Relaxed structures: Ge5SiN8

A uniaxial stress strained Ge5SiN8 along [010]. Positive strain is tensile. Indices refer to the conventional cell of the ordered crystal (Pm). On the hexagonal axes of the simpler crystal in which Si and Ge aren't told apart, [010] is of the type <0001>. The atoms and the rest of the lattice relaxed, so that the only stress is the imposed one.

Ge5SiN8 (Pm), -1% uniaxial strain along [010], relaxed in PBEsol (Quantum ESPRESSO):
{"group": "Pm", "cell": {"a": 7.991, "b": 3.024, "c": 8.005, "beta": 119.9}, "sites": [["Ge", "1a", 0.403, 0, 0.1733], ["Ge", "1a", 0.7634, 0, 0.5927], ["Ge", "1a", 0.835, 0, 0.2388], ["Ge", "1b", 0.171, 0.5, 0.7605], ["Ge", "1b", 0.5909, 0.5, 0.8286], ["N", "1a", 0.0253, 0, 0.6892], ["N", "1a", 0.3019, 0, 0.34], ["N", "1a", 0.6665, 0, 0.3324], ["N", "1a", 0.6671, 0, 0.9758], ["N", "1b", 0.325, 0.5, 0.0254], ["N", "1b", 0.3306, 0.5, 0.6573], ["N", "1b", 0.6977, 0.5, 0.6721], ["N", "1b", 0.9855, 0.5, 0.3049], ["Si", "1b", 0.2372, 0.5, 0.4091]]}

Ge5SiN8 (Pm), -0.5% uniaxial strain along [010], relaxed in PBEsol (Quantum ESPRESSO):
{"group": "Pm", "cell": {"a": 7.982, "b": 3.039, "c": 7.997, "beta": 119.89}, "sites": [["Ge", "1a", 0.4027, 0, 0.1732], ["Ge", "1a", 0.7635, 0, 0.5929], ["Ge", "1a", 0.8351, 0, 0.2386], ["Ge", "1b", 0.1708, 0.5, 0.7608], ["Ge", "1b", 0.5912, 0.5, 0.8287], ["N", "1a", 0.0258, 0, 0.6898], ["N", "1a", 0.3014, 0, 0.34], ["N", "1a", 0.6665, 0, 0.3324], ["N", "1a", 0.6672, 0, 0.9752], ["N", "1b", 0.3251, 0.5, 0.0259], ["N", "1b", 0.3305, 0.5, 0.6573], ["N", "1b", 0.6981, 0.5, 0.672], ["N", "1b", 0.9851, 0.5, 0.3044], ["Si", "1b", 0.237, 0.5, 0.4089]]}

Ge5SiN8 (Pm), +0.5% uniaxial strain along [010], relaxed in PBEsol (Quantum ESPRESSO):
{"group": "Pm", "cell": {"a": 7.964, "b": 3.07, "c": 7.981, "beta": 119.88}, "sites": [["Ge", "1a", 0.4021, 0, 0.173], ["Ge", "1a", 0.7637, 0, 0.5933], ["Ge", "1a", 0.8353, 0, 0.2382], ["Ge", "1b", 0.1706, 0.5, 0.7612], ["Ge", "1b", 0.5917, 0.5, 0.8288], ["N", "1a", 0.0268, 0, 0.691], ["N", "1a", 0.3005, 0, 0.3401], ["N", "1a", 0.6664, 0, 0.3323], ["N", "1a", 0.6674, 0, 0.9741], ["N", "1b", 0.3252, 0.5, 0.0269], ["N", "1b", 0.3305, 0.5, 0.6574], ["N", "1b", 0.6989, 0.5, 0.6717], ["N", "1b", 0.9842, 0.5, 0.3034], ["Si", "1b", 0.2366, 0.5, 0.4086]]}

Ge5SiN8 (Pm), +1% uniaxial strain along [010], relaxed in PBEsol (Quantum ESPRESSO):
{"group": "Pm", "cell": {"a": 7.955, "b": 3.085, "c": 7.973, "beta": 119.88}, "sites": [["Ge", "1a", 0.4018, 0, 0.1729], ["Ge", "1a", 0.7638, 0, 0.5935], ["Ge", "1a", 0.8354, 0, 0.2379], ["Ge", "1b", 0.1704, 0.5, 0.7614], ["Ge", "1b", 0.592, 0.5, 0.8289], ["N", "1a", 0.0273, 0, 0.6917], ["N", "1a", 0.3, 0, 0.3402], ["N", "1a", 0.6664, 0, 0.3322], ["N", "1a", 0.6675, 0, 0.9735], ["N", "1b", 0.3252, 0.5, 0.0274], ["N", "1b", 0.3305, 0.5, 0.6574], ["N", "1b", 0.6993, 0.5, 0.6716], ["N", "1b", 0.9837, 0.5, 0.3029], ["Si", "1b", 0.2364, 0.5, 0.4084]]}

Ge5SiN8 (Pm), +1% uniaxial strain along [010], other dimensions held, relaxed in PBEsol (Quantum ESPRESSO):
{"group": "Pm", "cell": {"a": 7.973, "b": 3.085, "c": 7.989, "beta": 119.89}, "sites": [["Ge", "1a", 0.4019, 0, 0.1734], ["Ge", "1a", 0.7643, 0, 0.5935], ["Ge", "1a", 0.8349, 0, 0.2376], ["Ge", "1b", 0.1709, 0.5, 0.7618], ["Ge", "1b", 0.5919, 0.5, 0.8284], ["N", "1a", 0.0276, 0, 0.692], ["N", "1a", 0.2997, 0, 0.3401], ["N", "1a", 0.6665, 0, 0.3323], ["N", "1a", 0.6675, 0, 0.9733], ["N", "1b", 0.3255, 0.5, 0.0276], ["N", "1b", 0.3304, 0.5, 0.6574], ["N", "1b", 0.6993, 0.5, 0.6713], ["N", "1b", 0.9835, 0.5, 0.303], ["Si", "1b", 0.236, 0.5, 0.4084]]}
